Relaxed structures: SnSi3Ge4

In SnSi3Ge4, one Si atom in 12 was replaced by B, Ga or Sb. All runs used one cell of 32 atoms, in which the atoms and the lattice relaxed.

B substituting for Si in SnSi3Ge4 (P-43m), 1 in 12, relaxed in PBEsol (GPAW):
{"group": "I-42m", "cell": {"a": 11.295, "c": 11.239}, "sites": [["B", "2a", 0, 0, 0], ["Ge", "8i", 0.1063, 0.1063, 0.1156], ["Ge", "8i", 0.1203, 0.1203, 0.6318], ["Ge", "16j", 0.1194, 0.3781, 0.3676], ["Si", "2b", 0, 0, 0.5], ["Si", "4c", 0, 0.5, 0], ["Si", "16j", 0.0014, 0.2459, 0.2446], ["Sn", "8i", 0.2469, 0.2469, 0.0028]]}

Ga substituting for Si in SnSi3Ge4 (P-43m), 1 in 12, relaxed in PBEsol (GPAW):
{"group": "I-42m", "cell": {"a": 11.382, "c": 11.421}, "sites": [["Ga", "2a", 0, 0, 0], ["Ge", "8i", 0.1192, 0.1192, 0.6305], ["Ge", "8i", 0.1199, 0.1199, 0.1337], ["Ge", "16j", 0.1182, 0.3796, 0.8703], ["Si", "2b", 0, 0, 0.5], ["Si", "4c", 0, 0.5, 0], ["Si", "16j", 0.0018, 0.2508, 0.2514], ["Sn", "8i", 0.2494, 0.2494, 0.0014]]}

Sb substituting for Si in SnSi3Ge4 (P-43m), 1 in 12, relaxed in PBEsol (GPAW):
{"group": "I-42m", "cell": {"a": 11.436, "c": 11.511}, "sites": [["Ge", "8i", 0.1185, 0.1185, 0.6298], ["Ge", "8i", 0.1298, 0.1298, 0.1423], ["Ge", "16j", 0.1174, 0.3808, 0.8704], ["Sb", "2a", 0, 0, 0], ["Si", "2b", 0, 0, 0.5], ["Si", "4c", 0, 0.5, 0], ["Si", "16j", 0.0012, 0.2528, 0.7463], ["Sn", "8i", 0.2479, 0.2479, 0.498]]}
